Relaxed structures: AlBN2

Films of AlBN2 with (11-20) faces were cut to different thicknesses. Each has the bulk's composition, and bare surfaces. Indices refer to the conventional cell of the ordered crystal (P3m1). The in-plane lattice was held at the bulk's, and all atoms relaxed.

The (11-20) surface of AlBN2 (P3m1), 4.3 Å film, relaxed in PBE:
24
Lattice="9.3947 0 0 0 4.9536 0 0 0 15.8599" pbc="T T F"
N 7.698 4.211 6.298
N 0.964 2.452 6.389
Al 0.094 4.042 6.433
Al 6.842 2.637 6.516
N 5.045 2.551 6.666
N 2.986 4.006 6.706
B 2.311 2.66 6.8
B 4.404 3.87 6.878
Al 7.012 0.007 7.93
N 2.92 1.632 7.93
Al 0.197 1.656 7.93
B 4.519 1.671 7.93
N 7.692 1.723 7.93
N 0.839 4.898 7.93
B 2.398 4.908 7.93
N 5.051 4.947 7.93
B 4.404 3.87 8.982
B 2.311 2.66 9.06
N 5.045 2.551 9.194
N 2.986 4.006 9.154
Al 6.842 2.637 9.344
Al 0.094 4.042 9.427
N 0.964 2.452 9.471
N 7.698 4.211 9.562

The (11-20) surface of AlBN2 (P3m1), 5.7 Å film, relaxed in PBE:
32
Lattice="9.3947 0 0 0 4.9536 0 0 0 17.2899" pbc="T T F"
N 7.697 4.277 6.147
N 0.866 2.515 6.334
Al 0.045 4.099 6.348
Al 6.905 2.712 6.515
B 2.266 2.561 6.704
N 5.121 2.581 6.675
N 2.975 3.826 6.872
B 4.44 3.843 6.911
N 2.976 1.336 7.024
B 4.441 1.337 6.982
B 2.291 0.083 7.246
N 5.153 0.106 7.229
Al 6.968 0.125 7.689
N 0.873 0.047 7.755
Al 0.182 1.76 7.873
N 7.68 1.815 7.941
N 7.68 4.292 9.349
Al 0.182 4.237 9.417
N 0.873 2.524 9.535
Al 6.968 2.602 9.601
B 2.291 2.56 10.044
N 5.153 2.583 10.061
N 2.976 3.812 10.266
B 4.441 3.814 10.308
N 2.975 1.35 10.418
B 4.44 1.366 10.379
B 2.266 0.085 10.585
N 5.121 0.104 10.615
Al 6.905 0.235 10.775
Al 0.045 1.622 10.942
N 0.866 0.039 10.955
N 7.697 1.801 11.143

The (11-20) surface of AlBN2 (P3m1), 7.1 Å film, relaxed in PBE:
40
Lattice="9.3947 0 0 0 4.9536 0 0 0 18.7199" pbc="T T F"
N 7.699 4.163 6.175
N 1.038 2.47 6.341
Al 0.107 4.023 6.352
Al 6.831 2.61 6.46
N 5.087 2.612 6.872
B 2.33 2.669 6.925
N 3.013 3.998 6.913
B 4.413 3.91 7.096
Al 0.166 1.644 7.767
N 7.685 1.666 7.788
N 0.819 4.904 7.825
Al 6.981 4.924 7.77
N 5.045 0.04 8.008
N 2.9 1.648 8.004
B 4.512 1.693 8.024
B 2.373 4.925 7.985
N 0.804 2.41 9.36
B 2.335 2.377 9.36
N 5.003 2.411 9.36
Al 6.933 2.442 9.36
Al 0.117 4.12 9.36
N 2.886 4.236 9.36
B 4.485 4.24 9.36
N 7.634 4.15 9.36
N 5.045 0.04 10.711
N 2.9 1.648 10.716
B 4.512 1.693 10.696
B 2.373 4.925 10.735
N 7.685 1.666 10.932
N 0.819 4.904 10.895
Al 0.166 1.644 10.953
Al 6.981 4.924 10.95
B 4.413 3.91 11.624
N 5.087 2.612 11.848
B 2.33 2.669 11.795
N 3.013 3.998 11.807
Al 6.831 2.61 12.26
N 1.038 2.47 12.379
Al 0.107 4.023 12.368
N 7.699 4.163 12.545
